Relaxed structures: Ir7Ge2Si2

In Ir7Ge2Si2, every Ir atom was replaced by Pd or Pt. Each began in the structure of Ir7Ge2Si2, and the atoms and the lattice relaxed within its symmetry.

Pt7Ge2Si2 (P3m1), unstable to distortion according to a learned potential, relaxed in r2SCAN (VASP):
{"group": "P3m1", "cell": {"a": 3.747, "c": 14.929}, "sites": [["Ge", "1a", 0, 0, 0.7281], ["Ge", "1c", "2/3", "1/3", 0.5352], ["Pt", "1a", 0, 0, 0.4542], ["Pt", "1b", "1/3", "2/3", 0.0929], ["Pt", "1b", "1/3", "2/3", 0.3422], ["Pt", "1b", "1/3", "2/3", 0.6305], ["Pt", "1b", "1/3", "2/3", 0.9186], ["Pt", "1c", "2/3", "1/3", 0.212], ["Pt", "1c", "2/3", "1/3", 0.805], ["Si", "1a", 0, 0, 0.2761], ["Si", "1c", "2/3", "1/3", 0.0052]]}

Pt7Ge2Si2 (P3m1), unstable to distortion according to a learned potential, relaxed in PBEsol (VASP):
{"group": "P3m1", "cell": {"a": 3.78, "c": 14.396}, "sites": [["Ge", "1a", 0, 0, 0.728], ["Ge", "1c", "2/3", "1/3", 0.5354], ["Pt", "1a", 0, 0, 0.4558], ["Pt", "1b", "1/3", "2/3", 0.0957], ["Pt", "1b", "1/3", "2/3", 0.343], ["Pt", "1b", "1/3", "2/3", 0.6297], ["Pt", "1b", "1/3", "2/3", 0.9165], ["Pt", "1c", "2/3", "1/3", 0.2136], ["Pt", "1c", "2/3", "1/3", 0.803], ["Si", "1a", 0, 0, 0.2756], ["Si", "1c", "2/3", "1/3", 0.0036]]}

Pt7Ge2Si2 (P3m1), held on the lattice of Ir7Ge2Si2, relaxed in r2SCAN (VASP):
{"group": "P3m1", "cell": {"a": 4.07, "c": 11.654}, "sites": [["Ge", "1a", 0, 0, 0.8093], ["Ge", "1c", "2/3", "1/3", 0.5311], ["Pt", "1a", 0, 0, 0.4738], ["Pt", "1b", "1/3", "2/3", 0.0963], ["Pt", "1b", "1/3", "2/3", 0.3465], ["Pt", "1b", "1/3", "2/3", 0.6145], ["Pt", "1b", "1/3", "2/3", 0.8781], ["Pt", "1c", "2/3", "1/3", 0.224], ["Pt", "1c", "2/3", "1/3", 0.7417], ["Si", "1a", 0, 0, 0.2668], ["Si", "1c", "2/3", "1/3", 0.0179]]}

Pt7Ge2Si2 (P3m1), held on the lattice of Ir7Ge2Si2, relaxed in PBEsol (VASP):
{"group": "P3m1", "cell": {"a": 4.077, "c": 11.443}, "sites": [["Ge", "1a", 0, 0, 0.8082], ["Ge", "1c", "2/3", "1/3", 0.5271], ["Pt", "1a", 0, 0, 0.4754], ["Pt", "1b", "1/3", "2/3", 0.1001], ["Pt", "1b", "1/3", "2/3", 0.3492], ["Pt", "1b", "1/3", "2/3", 0.6154], ["Pt", "1b", "1/3", "2/3", 0.8788], ["Pt", "1c", "2/3", "1/3", 0.2263], ["Pt", "1c", "2/3", "1/3", 0.7425], ["Si", "1a", 0, 0, 0.2626], ["Si", "1c", "2/3", "1/3", 0.0143]]}
